Relaxed structures: MgO

In MgO, one Mg atom in 27 was replaced by Cr or As. All runs used one cell of 54 atoms, in which the atoms and the lattice relaxed.

MgO (Fm-3m), relaxed in GAM (VASP):
{"group": "Fm-3m", "cell": {"a": 4.255}, "sites": [["Mg", "4a", 0, 0, 0], ["O", "4b", 0, 0, 0.5]]}

Cr substituting for Mg in MgO (Fm-3m), 1 in 27, spin-polarized, relaxed in r2SCAN (our DFT code):
{"group": "I4/mmm", "cell": {"a": 8.903, "c": 12.733}, "sites": [["Cr", "2b", 0, 0, 0.5], ["Mg", "4e", 0, 0, 0.1633], ["Mg", "8h", 0.1674, 0.1674, 0], ["Mg", "8j", 0, 0.3335, 0.5], ["Mg", "16m", 0.1654, 0.1654, 0.3315], ["Mg", "16n", 0, 0.3334, 0.1663], ["O", "2a", 0, 0, 0], ["O", "4e", 0, 0, 0.321], ["O", "8h", 0.1656, 0.1656, 0.5], ["O", "8i", 0, 0.3339, 0], ["O", "16m", 0.1681, 0.1681, 0.1649], ["O", "16n", 0, 0.333, 0.3332]]}

Cr substituting for Mg in MgO (Fm-3m), 1 in 27, spin-polarized, relaxed in PBEsol (our DFT code):
{"group": "I4/mmm", "cell": {"a": 8.917, "c": 12.768}, "sites": [["Cr", "2b", 0, 0, 0.5], ["Mg", "4e", 0, 0, 0.1629], ["Mg", "8h", 0.1675, 0.1675, 0], ["Mg", "8j", 0, 0.3332, 0.5], ["Mg", "16m", 0.1651, 0.1651, 0.3315], ["Mg", "16n", 0, 0.3335, 0.1664], ["O", "2a", 0, 0, 0], ["O", "4e", 0, 0, 0.3205], ["O", "8h", 0.1644, 0.1644, 0.5], ["O", "8i", 0, 0.3339, 0], ["O", "16m", 0.1683, 0.1683, 0.1646], ["O", "16n", 0, 0.333, 0.3332]]}

Cr substituting for Mg in MgO (Fm-3m), 1 in 27, spin-polarized, relaxed in GAM (VASP):
{"group": "I4/mmm", "cell": {"a": 9.009, "c": 12.917}, "sites": [["Cr", "2b", 0, 0, 0.5], ["Mg", "4e", 0, 0, 0.1632], ["Mg", "8h", 0.1675, 0.1675, 0], ["Mg", "8j", 0, 0.3335, 0.5], ["Mg", "16m", 0.1655, 0.1655, 0.3311], ["Mg", "16n", 0, 0.3335, 0.1662], ["O", "2a", 0, 0, 0], ["O", "4e", 0, 0, 0.3199], ["O", "8h", 0.1659, 0.1659, 0.5], ["O", "8i", 0, 0.3341, 0], ["O", "16m", 0.1683, 0.1683, 0.1646], ["O", "16n", 0, 0.3329, 0.3331]]}

Cr substituting for Mg in MgO (Fm-3m), 1 in 27, spin-polarized, relaxed in r2SCAN+rVV10 (our DFT code):
{"group": "I4/mmm", "cell": {"a": 8.885, "c": 12.703}, "sites": [["Cr", "2b", 0, 0, 0.5], ["Mg", "4e", 0, 0, 0.1632], ["Mg", "8h", 0.1674, 0.1674, 0], ["Mg", "8j", 0, 0.3335, 0.5], ["Mg", "16m", 0.1655, 0.1655, 0.3315], ["Mg", "16n", 0, 0.3334, 0.1664], ["O", "2a", 0, 0, 0], ["O", "4e", 0, 0, 0.3211], ["O", "8h", 0.1657, 0.1657, 0.5], ["O", "8i", 0, 0.3339, 0], ["O", "16m", 0.1681, 0.1681, 0.1649], ["O", "16n", 0, 0.333, 0.3332]]}

As substituting for Mg in MgO (Fm-3m), 1 in 27, spin-polarized, relaxed in r2SCAN (our DFT code):
{"group": "Fm-3m", "cell": {"a": 12.709}, "sites": [["As", "4a", 0, 0, 0], ["Mg", "24e", 0, 0, 0.3356], ["Mg", "32f", 0.1665, 0.1665, 0.3335], ["Mg", "48h", 0, 0.1677, 0.1677], ["O", "4b", 0, 0, 0.5], ["O", "24e", 0, 0, 0.1778], ["O", "32f", 0.1665, 0.1665, 0.1665], ["O", "48i", 0, 0.1666, 0.3334]]}

As substituting for Mg in MgO (Fm-3m), 1 in 27, spin-polarized, relaxed in PBEsol (our DFT code) (doubtful):
{"group": "Fm-3m", "cell": {"a": 12.738}, "sites": [["As", "4a", 0, 0, 0], ["Mg", "24e", 0, 0, 0.3354], ["Mg", "32f", 0.1665, 0.1665, 0.3335], ["Mg", "48h", 0, 0.1679, 0.1679], ["O", "4b", 0, 0, 0.5], ["O", "24e", 0, 0, 0.1756], ["O", "32f", 0.1665, 0.1665, 0.1665], ["O", "48i", 0, 0.1665, 0.3335]]}

As substituting for Mg in MgO (Fm-3m), 1 in 27, spin-polarized, relaxed in GAM (VASP):
{"group": "Fm-3m", "cell": {"a": 12.871}, "sites": [["As", "4a", 0, 0, 0], ["Mg", "24e", 0, 0, 0.3354], ["Mg", "32f", 0.1665, 0.1665, 0.3335], ["Mg", "48h", 0, 0.168, 0.168], ["O", "4b", 0, 0, 0.5], ["O", "24e", 0, 0, 0.1769], ["O", "32f", 0.1665, 0.1665, 0.1665], ["O", "48i", 0, 0.1666, 0.3334]]}

As substituting for Mg in MgO (Fm-3m), 1 in 27, spin-polarized, relaxed in r2SCAN+rVV10 (our DFT code):
{"group": "Fm-3m", "cell": {"a": 12.681}, "sites": [["As", "4a", 0, 0, 0], ["Mg", "24e", 0, 0, 0.3357], ["Mg", "32f", 0.1665, 0.1665, 0.3335], ["Mg", "48h", 0, 0.1677, 0.1677], ["O", "4b", 0, 0, 0.5], ["O", "24e", 0, 0, 0.1779], ["O", "32f", 0.1665, 0.1665, 0.1665], ["O", "48i", 0, 0.1666, 0.3334]]}
